Relaxed structures: GaAlBN3

In GaAlBN3, every Ga atom was replaced by Sc, Y or In. Each began in the structure of GaAlBN3, and the atoms and the lattice relaxed within its symmetry.

InAlBN3 (P-3m1), held on the lattice of GaAlBN3, relaxed in rVV10:
{"group": "P-3m1", "cell": {"a": 3.019, "c": 21.162}, "sites": [["Al", "2c", 0, 0, 0.4186], ["B", "2c", 0, 0, 0.2662], ["In", "2c", 0, 0, 0.1178], ["N", "2d", "1/3", "2/3", 0.2669], ["N", "2d", "1/3", "2/3", 0.5811], ["N", "2d", "1/3", "2/3", 0.9863]]}
